Relaxed structures: Fe4Ir3Ni

In Fe4Ir3Ni, every Ir atom was replaced by Co, Pd or Pt. Each began in the structure of Fe4Ir3Ni, and the atoms and the lattice relaxed within its symmetry.

Fe4Pt3Ni (I4/mmm), spin-polarized, relaxed in PBEsol (VASP):
{"group": "I4/mmm", "cell": {"a": 3.732, "c": 14.712}, "sites": [["Fe", "8g", 0, 0.5, 0.1217], ["Ni", "2a", 0, 0, 0], ["Pt", "2b", 0, 0, 0.5], ["Pt", "4e", 0, 0, 0.2497]]}

Fe4Co3Ni (I4/mmm), held on the lattice of Fe4Ir3Ni, spin-polarized, relaxed in PBEsol (VASP):
{"group": "I4/mmm", "cell": {"a": 3.679, "c": 14.344}, "sites": [["Co", "2b", 0, 0, 0.5], ["Co", "4e", 0, 0, 0.2498], ["Fe", "8g", 0, 0.5, 0.1249], ["Ni", "2a", 0, 0, 0]]}
